Relaxed structures: PtPd6Ag2

Films of PtPd6Ag2 with (100) faces were cut to different thicknesses. Each has the bulk's composition, and bare surfaces. Indices refer to the conventional cell of the ordered crystal (C2/m). The in-plane lattice was held at the bulk's, and all atoms relaxed.

PtPd6Ag2 (C2/m), relaxed in PBEsol (VASP):
{"group": "C2/m", "cell": {"a": 8.703, "b": 3.915, "c": 8.308, "beta": 107.61}, "sites": [["Ag", "4i", 0.1671, 0.5, 0.5562], ["Pd", "4i", 0.0029, 0, 0.6714], ["Pd", "4i", 0.1622, 0.5, 0.2171], ["Pd", "4i", 0.1689, 0.5, 0.8907], ["Pt", "2a", 0, 0, 0]]}

The (100) surface of PtPd6Ag2 (C2/m), 4.1 Å film, relaxed in r2SCAN (VASP):
9
Lattice="3.9558 0 0 0 8.3943 0 0 0 15.8026" pbc="T T F"
Ag 0 2.867 6.498
Pd 0 0.043 6.6
Pd 0 5.69 6.6
Pd 1.978 1.453 7.901
Pd 1.978 4.281 7.901
Pt 1.978 7.064 7.901
Pd 0 0.043 9.202
Pd 0 5.69 9.202
Ag 0 2.867 9.305

The (100) surface of PtPd6Ag2 (C2/m), 4.1 Å film, relaxed in PBEsol (VASP):
9
Lattice="3.9152 0 0 0 8.3084 0 0 0 15.8026" pbc="T T F"
Ag 0 2.838 6.513
Pd 0 0.042 6.612
Pd 0 5.633 6.612
Pd 1.958 1.438 7.901
Pd 1.958 4.237 7.901
Pt 1.958 6.992 7.901
Pd 0 0.042 9.191
Pd 0 5.633 9.19
Ag 0 2.838 9.29

The (100) surface of PtPd6Ag2 (C2/m), 8.3 Å film, relaxed in r2SCAN (VASP):
18
Lattice="3.9558 0 0 0 8.3943 0 0 0 19.9501" pbc="T T F"
Ag 0 2.834 6.425
Pd 0 0.007 6.615
Pd 0 5.673 6.645
Pd 1.978 1.433 7.822
Pd 1.978 4.268 7.809
Pt 1.978 7.055 7.866
Ag 0 2.883 9.245
Pd 0 0.059 9.303
Pd 0 5.687 9.307
Pd 1.978 4.344 10.647
Pd 1.978 7.11 10.643
Ag 1.978 1.52 10.705
Pd 0 0.136 12.141
Pd 0 2.97 12.128
Pt 0 5.743 12.085
Pd 1.978 4.396 13.335
Pd 1.978 7.125 13.305
Ag 1.978 1.569 13.525

The (100) surface of PtPd6Ag2 (C2/m), 8.3 Å film, relaxed in PBEsol (VASP):
18
Lattice="3.9152 0 0 0 8.3084 0 0 0 19.9501" pbc="T T F"
Ag 0 2.827 6.468
Pd 0 0.028 6.642
Pd 0 5.634 6.674
Pd 1.958 1.434 7.845
Pd 1.958 4.241 7.843
Pt 1.958 6.999 7.886
Pd 0 0.065 9.304
Ag 0 2.859 9.256
Pd 0 5.634 9.315
Pd 1.958 4.294 10.646
Pd 1.958 7.033 10.635
Ag 1.958 1.5 10.694
Pd 0 0.117 12.107
Pd 0 2.924 12.105
Pt 0 5.668 12.064
Pd 1.958 4.331 13.308
Pd 1.958 7.033 13.276
Ag 1.958 1.531 13.482

The (100) surface of PtPd6Ag2 (C2/m), 12.4 Å film, relaxed in r2SCAN (VASP):
27
Lattice="3.9558 0 0 0 8.3943 0 0 0 24.0975" pbc="T T F"
Ag 0 2.823 6.383
Pd 0 8.379 6.591
Pd 0 5.659 6.653
Pd 1.978 1.416 7.774
Pd 1.978 4.25 7.798
Pt 1.978 7.039 7.861
Ag 0 2.86 9.198
Pd 0 0.027 9.271
Pd 0 5.662 9.319
Ag 1.978 1.493 10.639
Pd 1.978 4.316 10.655
Pd 1.978 7.083 10.675
Pd 0 2.963 12.038
Pt 0 5.734 12.049
Pd 0 0.11 12.06
Pd 1.978 4.385 13.422
Pd 1.978 7.151 13.443
Ag 1.978 1.58 13.459
Pd 0 3.046 14.827
Pd 0 5.806 14.779
Ag 0 0.214 14.9
Pt 1.978 4.428 16.237
Pd 1.978 1.657 16.324
Pd 1.978 7.218 16.3
Pd 0 5.809 17.444
Pd 0 3.088 17.507
Ag 0 0.25 17.714

The (100) surface of PtPd6Ag2 (C2/m), 12.4 Å film, relaxed in PBEsol (VASP):
27
Lattice="3.9152 0 0 0 8.3084 0 0 0 24.0975" pbc="T T F"
Ag 0 2.83 6.458
Pd 0 0.02 6.64
Pd 0 5.63 6.697
Pd 1.958 1.429 7.825
Pd 1.958 4.239 7.853
Pt 1.958 6.994 7.897
Ag 0 2.855 9.238
Pd 0 0.052 9.293
Pd 0 5.626 9.34
Ag 1.958 1.492 10.655
Pd 1.958 4.287 10.678
Pd 1.958 7.024 10.679
Pd 0 2.932 12.046
Pt 0 5.675 12.049
Pd 0 0.11 12.052
Ag 1.958 1.549 13.442
Pd 1.958 4.327 13.418
Pd 1.958 7.063 13.419
Pd 0 2.99 14.805
Pd 0 5.724 14.758
Ag 0 0.187 14.86
Pt 1.958 4.356 16.2
Pd 1.958 7.111 16.245
Pd 1.958 1.612 16.272
Pd 0 5.72 17.401
Pd 0 3.022 17.457
Ag 0 0.212 17.64

The (100) surface of PtPd6Ag2 (C2/m), 16.6 Å film, relaxed in r2SCAN (VASP):
36
Lattice="3.9558 0 0 0 8.3943 0 0 0 28.245" pbc="T T F"
Ag 0 2.81 6.355
Pd 0 5.639 6.628
Pd 0 8.364 6.563
Pd 1.978 1.401 7.742
Pd 1.978 4.235 7.776
Pt 1.978 7.021 7.832
Pd 0 0.009 9.237
Ag 0 2.847 9.173
Pd 0 5.645 9.295
Ag 1.978 1.476 10.6
Pd 1.978 4.3 10.646
Pd 1.978 7.06 10.649
Pd 0 0.084 12.015
Pd 0 2.945 12.019
Pt 0 5.705 12.034
Ag 1.978 1.557 13.411
Pd 1.978 4.361 13.435
Pd 1.978 7.12 13.412
Ag 0 0.186 14.834
Pd 0 3.017 14.833
Pd 0 5.777 14.81
Pd 1.978 1.659 16.23
Pt 1.978 4.432 16.211
Pd 1.978 7.192 16.226
Ag 0 0.267 17.645
Pd 0 3.077 17.596
Pd 0 5.837 17.599
Pd 1.978 4.492 18.95
Pd 1.978 1.734 19.008
Ag 1.978 7.29 19.072
Pt 0 3.116 20.413
Pd 0 0.342 20.503
Pd 0 5.902 20.469
Pd 1.978 4.498 21.617
Pd 1.978 1.774 21.682
Ag 1.978 7.327 21.89

The (100) surface of PtPd6Ag2 (C2/m), 16.6 Å film, relaxed in PBEsol (VASP):
36
Lattice="3.9152 0 0 0 8.3084 0 0 0 28.245" pbc="T T F"
Ag 0 2.83 6.46
Pd 0 0.018 6.638
Pd 0 5.625 6.698
Pd 1.958 1.428 7.823
Pd 1.958 4.236 7.858
Pt 1.958 6.991 7.895
Ag 0 2.856 9.242
Pd 0 0.049 9.288
Pd 0 5.624 9.343
Ag 1.958 1.49 10.648
Pd 1.958 4.284 10.693
Pd 1.958 7.017 10.68
Pd 0 0.101 12.035
Pd 0 2.93 12.053
Pt 0 5.664 12.057
Ag 1.958 1.546 13.424
Pd 1.958 4.32 13.446
Pd 1.958 7.053 13.413
Ag 0 0.179 14.821
Pd 0 2.981 14.832
Pd 0 5.713 14.799
Pd 1.958 1.624 16.21
Pt 1.958 4.369 16.188
Pd 1.958 7.104 16.192
Ag 0 0.235 17.597
Pd 0 3.016 17.565
Pd 0 5.749 17.552
Pd 1.958 4.41 18.902
Pd 1.958 1.676 18.957
Ag 1.958 7.178 19.003
Pt 0 3.043 20.35
Pd 0 0.297 20.422
Pd 0 5.797 20.387
Pd 1.958 4.409 21.547
Pd 1.958 1.707 21.607
Ag 1.958 7.203 21.785
